Relaxed structures: Na2ZrGe2O7

In Na2ZrGe2O7, one O atom in 14 (site 4 of 7) was replaced by N, F or S. All runs used one cell of 24 atoms, in which the atoms and the lattice relaxed.

Na2ZrGe2O7 (P-1), relaxed in HSE06:
{"group": "P-1", "cell": {"a": 5.644, "b": 6.672, "c": 9.191, "alpha": 70.06, "beta": 89.16, "gamma": 87.25}, "sites": [["Ge", "2i", 0.2, 0.5546, 0.6644], ["Ge", "2i", 0.2748, 0.8556, 0.8574], ["Na", "2i", 0.2255, 0.4075, 0.1193], ["Na", "2i", 0.2696, 0.1583, 0.5083], ["O", "2i", 0.0478, 0.0227, 0.7538], ["O", "2i", 0.0984, 0.5047, 0.3401], ["O", "2i", 0.2164, 0.5976, 0.8472], ["O", "2i", 0.2534, 0.7895, 0.5123], ["O", "2i", 0.274, 0.7952, 0.0553], ["O", "2i", 0.4066, 0.3536, 0.6715], ["O", "2i", 0.4462, 0.0867, 0.2255], ["Zr", "2i", 0.2663, 0.7997, 0.2762]]}

Na2ZrGe2O7 (P-1), relaxed in PBEsol:
{"group": "P-1", "cell": {"a": 5.646, "b": 6.657, "c": 9.159, "alpha": 70.3, "beta": 89.07, "gamma": 87.38}, "sites": [["Ge", "2i", 0.1985, 0.5535, 0.6637], ["Ge", "2i", 0.2751, 0.8563, 0.8554], ["Na", "2i", 0.2266, 0.4083, 0.119], ["Na", "2i", 0.2722, 0.1587, 0.5051], ["O", "2i", 0.0472, 0.024, 0.7511], ["O", "2i", 0.1026, 0.504, 0.342], ["O", "2i", 0.2129, 0.5939, 0.8497], ["O", "2i", 0.2549, 0.7916, 0.5132], ["O", "2i", 0.2769, 0.7989, 0.0549], ["O", "2i", 0.4055, 0.3506, 0.6711], ["O", "2i", 0.4443, 0.0895, 0.2298], ["Zr", "2i", 0.2671, 0.8008, 0.2769]]}

Na2ZrGe2O7 (P-1), relaxed in r2SCAN:
{"group": "P-1", "cell": {"a": 5.641, "b": 6.65, "c": 9.158, "alpha": 70.18, "beta": 89.04, "gamma": 87.25}, "sites": [["Ge", "2i", 0.1981, 0.5529, 0.6645], ["Ge", "2i", 0.2752, 0.8537, 0.856], ["Na", "2i", 0.2254, 0.4086, 0.1193], ["Na", "2i", 0.2711, 0.1572, 0.5054], ["O", "2i", 0.0472, 0.0202, 0.7522], ["O", "2i", 0.1018, 0.5037, 0.3412], ["O", "2i", 0.2148, 0.5927, 0.8495], ["O", "2i", 0.2535, 0.7905, 0.5144], ["O", "2i", 0.2773, 0.7975, 0.0544], ["O", "2i", 0.4028, 0.3501, 0.6701], ["O", "2i", 0.446, 0.0906, 0.2295], ["Zr", "2i", 0.2676, 0.8014, 0.2771]]}

N substituting for O (site 4 of 7) in Na2ZrGe2O7 (P-1), 1 in 14, spin-polarized, relaxed in HSE06:
24
Lattice="5.6441 -0.0055 -0.0304 0.3549 6.6691 0.0644 0.1539 3.1392 8.7654" pbc="T T T"
O 1.752 5.468 0.493
Na 1.396 3.091 1.061
Ge 4.16 1.397 1.214
O 4.525 3.155 1.365
O 2.542 1.234 1.817
O 5.717 7.289 2.251
Zr 1.793 6.182 2.391
O 3.579 5.326 2.913
Ge 4.689 4.002 2.951
O 0.748 4.414 2.976
O 4.317 2.946 4.29
Na 4.472 7.164 4.331
Na 1.73 2.759 4.472
N 1.903 6.903 4.526
O 5.378 5.38 5.801
Ge 1.444 5.794 5.891
O 2.545 4.469 5.969
Zr 4.356 3.603 6.358
O 0.426 2.49 6.538
O 3.61 8.54 6.926
O 1.568 6.63 7.491
Ge 1.993 8.378 7.55
Na 4.738 6.694 7.743
O 4.454 4.324 8.274

N substituting for O (site 4 of 7) in Na2ZrGe2O7 (P-1), 1 in 14, spin-polarized, relaxed in PBEsol:
24
Lattice="5.6418 -0.0096 -0.019 0.3498 6.6615 0.037 0.1688 3.0991 8.7148" pbc="T T T"
O 1.753 5.503 0.461
Na 1.401 3.102 1.042
Ge 4.156 1.397 1.237
O 4.537 3.169 1.328
O 2.528 1.27 1.854
O 5.713 7.288 2.267
Zr 1.791 6.188 2.372
Ge 4.699 4.002 2.937
O 3.588 5.344 2.888
O 0.773 4.404 2.955
O 4.302 2.914 4.253
Na 4.471 7.152 4.348
Na 1.753 2.71 4.397
N 1.928 6.864 4.488
O 5.359 5.334 5.755
Ge 1.446 5.745 5.834
O 2.537 4.397 5.942
Zr 4.362 3.554 6.318
O 0.432 2.431 6.443
O 3.63 8.462 6.826
O 1.559 6.571 7.458
Ge 2 8.331 7.459
Na 4.739 6.639 7.694
O 4.467 4.243 8.239

N substituting for O (site 4 of 7) in Na2ZrGe2O7 (P-1), 1 in 14, spin-polarized, relaxed in r2SCAN:
24
Lattice="5.6359 -0.0065 -0.0265 0.3531 6.6549 0.0536 0.1589 3.1183 8.7277" pbc="T T T"
O 1.744 5.48 0.472
Na 1.39 3.101 1.054
Ge 4.154 1.41 1.225
O 4.524 3.174 1.335
O 2.534 1.271 1.835
O 5.709 7.304 2.268
Zr 1.793 6.186 2.383
Ge 4.69 4.003 2.935
O 3.596 5.344 2.904
O 0.763 4.4 2.967
O 4.297 2.924 4.251
Na 4.468 7.157 4.342
Na 1.741 2.727 4.417
N 1.916 6.879 4.517
O 5.356 5.357 5.766
O 2.521 4.414 5.941
Ge 1.438 5.757 5.861
Zr 4.35 3.567 6.325
O 0.427 2.435 6.468
O 3.613 8.473 6.866
O 1.564 6.578 7.474
Ge 1.993 8.331 7.493
Na 4.736 6.651 7.708
O 4.459 4.279 8.249

F substituting for O (site 4 of 7) in Na2ZrGe2O7 (P-1), 1 in 14, spin-polarized, relaxed in HSE06:
24
Lattice="5.6161 -0.0251 -0.0952 0.3301 6.7038 -0.0067 0.0427 3.067 8.8721" pbc="T T T"
O 1.678 5.478 0.439
Ge 4.147 1.372 1.115
Na 1.384 3.125 1.096
O 4.491 3.129 1.351
O 2.49 1.175 1.559
O 5.603 7.266 2.14
Zr 1.751 6.241 2.282
Ge 4.61 4.002 2.934
O 3.461 5.29 2.883
O 0.679 4.523 3.018
F 2.073 7.357 4.061
O 4.299 2.942 4.294
Na 4.392 7.144 4.257
Na 1.474 2.795 4.551
O 5.224 5.266 5.843
Ge 1.34 5.676 6.027
O 2.382 4.281 6.108
Zr 4.244 3.48 6.401
O 0.618 8.99 6.622
O 3.46 8.457 6.958
O 1.489 6.524 7.639
Ge 1.854 8.289 7.603
Na 4.601 6.607 7.765
O 4.454 4.246 8.291

F substituting for O (site 4 of 7) in Na2ZrGe2O7 (P-1), 1 in 14, spin-polarized, relaxed in PBEsol:
24
Lattice="5.6092 -0.037 -0.0712 0.315 6.7156 -0.0245 0.0722 3.0473 8.7725" pbc="T T T"
O 1.669 5.546 0.399
Na 1.395 3.144 1.063
Ge 4.158 1.37 1.161
O 4.522 3.145 1.306
O 2.492 1.224 1.645
O 5.607 7.288 2.187
Zr 1.75 6.254 2.259
O 3.474 5.321 2.831
Ge 4.614 4.012 2.909
O 0.71 4.522 2.996
F 2.039 7.289 4.106
O 4.229 2.921 4.233
Na 4.391 7.153 4.287
Na 1.577 2.77 4.44
O 5.191 5.246 5.759
Ge 1.346 5.642 5.914
O 2.367 4.22 6.104
Zr 4.253 3.449 6.335
O 0.297 2.253 6.472
O 3.476 8.401 6.805
O 1.468 6.516 7.543
Ge 1.854 8.286 7.454
Na 4.596 6.571 7.681
O 4.481 4.167 8.233

F substituting for O (site 4 of 7) in Na2ZrGe2O7 (P-1), 1 in 14, spin-polarized, relaxed in r2SCAN:
24
Lattice="5.5942 -0.031 -0.09 0.3215 6.7171 -0.0214 0.0461 3.0533 8.7847" pbc="T T T"
O 1.64 5.517 0.403
Ge 4.139 1.383 1.132
Na 1.382 3.154 1.072
O 4.478 3.152 1.305
O 2.472 1.209 1.56
O 5.576 7.312 2.176
Zr 1.74 6.269 2.26
O 3.465 5.327 2.84
Ge 4.59 4.017 2.897
O 0.69 4.524 2.996
F 2.084 7.357 4.059
O 4.22 2.934 4.223
Na 4.378 7.165 4.274
Na 1.525 2.784 4.458
O 5.176 5.254 5.763
Ge 1.328 5.644 5.942
O 2.338 4.227 6.1
Zr 4.227 3.448 6.335
O 0.603 8.945 6.468
O 3.449 8.414 6.847
Ge 1.834 8.275 7.483
O 1.471 6.507 7.553
Na 4.576 6.575 7.685
O 4.481 4.194 8.23

S substituting for O (site 4 of 7) in Na2ZrGe2O7 (P-1), 1 in 14, relaxed in HSE06:
24
Lattice="5.6353 -0.0395 -0.0273 0.3153 6.8261 0.1868 0.142 3.37 9.1312" pbc="T T T"
O 1.557 5.486 0.56
Ge 4.122 1.319 1.197
Na 1.345 3.109 1.197
O 2.452 1.097 1.621
O 4.497 3.043 1.579
O 5.561 7.26 2.348
Zr 1.694 6.23 2.386
O 3.359 5.21 2.901
Ge 4.577 4.009 3.113
O 0.615 4.556 3.122
O 4.278 3.151 4.609
Na 4.756 7.476 4.602
Na 1.681 3.342 4.804
S 1.99 7.468 4.781
O 5.437 5.566 6.165
Ge 1.482 6.076 6.345
O 2.578 4.745 6.397
Zr 4.377 3.819 6.712
O 0.44 2.73 6.877
O 3.597 8.941 7.516
O 1.568 6.95 7.91
Ge 1.944 8.717 7.985
Na 4.686 6.956 8.145
O 4.52 4.625 8.617

S substituting for O (site 4 of 7) in Na2ZrGe2O7 (P-1), 1 in 14, relaxed in PBEsol:
24
Lattice="5.6402 -0.045 -0.0268 0.3087 6.8085 0.1713 0.1393 3.3414 9.1017" pbc="T T T"
O 1.578 5.491 0.553
Ge 4.13 1.318 1.197
Na 1.347 3.109 1.188
O 4.515 3.066 1.528
O 2.453 1.122 1.653
O 5.575 7.247 2.343
Zr 1.702 6.223 2.384
O 3.384 5.233 2.91
Ge 4.59 3.998 3.1
O 0.639 4.541 3.119
O 4.267 3.102 4.581
Na 4.728 7.399 4.567
Na 1.68 3.313 4.779
S 1.975 7.448 4.764
O 5.407 5.527 6.114
Ge 1.461 6.037 6.312
O 2.564 4.697 6.374
Zr 4.368 3.775 6.674
O 0.433 2.707 6.838
O 3.601 8.867 7.449
O 1.532 6.894 7.905
Ge 1.937 8.67 7.934
Na 4.675 6.905 8.111
O 4.513 4.572 8.577

S substituting for O (site 4 of 7) in Na2ZrGe2O7 (P-1), 1 in 14, relaxed in r2SCAN:
24
Lattice="5.6277 -0.0454 -0.0295 0.3076 6.8166 0.1905 0.1346 3.3712 9.1051" pbc="T T T"
O 1.503 5.492 0.555
Ge 4.116 1.321 1.195
Na 1.341 3.124 1.197
O 4.491 3.056 1.543
O 2.436 1.117 1.599
Zr 1.679 6.236 2.388
O 5.532 7.265 2.384
O 3.357 5.215 2.875
Ge 4.565 4.002 3.094
O 0.617 4.544 3.127
O 4.242 3.13 4.581
Na 4.763 7.482 4.622
Na 1.686 3.331 4.781
S 2.008 7.457 4.78
O 5.408 5.567 6.131
Ge 1.469 6.064 6.331
O 2.549 4.717 6.393
Zr 4.365 3.804 6.688
O 0.437 2.706 6.817
O 3.586 8.911 7.511
O 1.552 6.925 7.908
Ge 1.923 8.699 7.961
Na 4.676 6.94 8.138
O 4.539 4.604 8.594
